Monoclinic LuInTa2O8 from first principles

LuInTa2O8 was modelled from GaNbO4 (C2/m) by replacing 50% of the Ga by Lu in an ordered pattern, then replacing Ga by In, then replacing Nb by Ta.

How was it computed?
r2SCAN: meta-GGA DFT (our DFT code), gave the structure
HSE06: hybrid DFT (our DFT code), at the r2SCAN geometry
PBEsol: plane-wave DFT (our DFT code), relaxed for itself

Computing times, on virtual CPUs of a shared AMD EPYC server
Method | k-points | One run
r2SCAN (our DFT code) | 7×7×4 | 2.4 min on 1 CPU
PBEsol (our DFT code) | 7×7×4 | 92 s on 1 CPU
SCAN+rVV10 (VASP) | 7×7×4 | not given
r2SCAN+D3(BJ)-ATM (our DFT code) | 7×7×4 | 78 s on 1 CPU
HSE06 (our DFT code) | 4×4×2 | 89 s on 1 CPU
LC-ωPBE (our DFT code) | 4×4×2 | 3.2 min on 1 CPU
HSE06+BSE (VASP) | 6×6×3 | not given
One run is the wall time to compute the 12-atom cell from scratch, at fixed geometry with those k-points, plus any analysis of its bands, orbitals and charges, which differs between methods. The time of a method with +BSE in its name includes its semilocal bands and screening, but not the run whose gap it borrows.

Where are the atoms?
The crystal is monoclinic (Cm). Its primitive cell in POSCAR format:
LuInTa2O8
1.0
6.6233 -1.96 0.0563
6.6233 1.96 0.0563
-2.103 0 6.679
O Lu In Ta
8 1 1 2
Direct
0.0503 0.0503 0.3728
0.9482 0.9482 0.6279
0.1291 0.1291 0.9786
0.8665 0.8665 0.0181
0.2474 0.2474 0.6507
0.7572 0.7572 0.3568
0.3753 0.3753 0.3055
0.6253 0.6253 0.6897
0.1942 0.1942 0.2905
0.8076 0.8076 0.7115
0.0989 0.0989 0.7081
0.8999 0.8999 0.2896

What does the calculation predict?
Property | r2SCAN | HSE06 | PBEsol
Band gap (eV) | 4.46 | 5.58 | 3.90
Formation energy (eV/atom) | −3.012 | n/a | −2.797
Volume per atom (Å³) | 14.49 | n/a | 14.44
Mean static permittivity | 15.9 | n/a | 16.5
Bulk modulus (GPa) | n/a | n/a | 166

In r2SCAN the gap is indirect; the valence edge is mainly O p. LC-ωPBE typically makes a semiconductor's gap 4.5 eV too wide. The hybrid LC-ωPBE in our DFT code disagrees on the band gap, giving 11.18 eV.

What is known of its stability?
At 0 K, r2SCAN finds no imaginary vibration at the zone centre.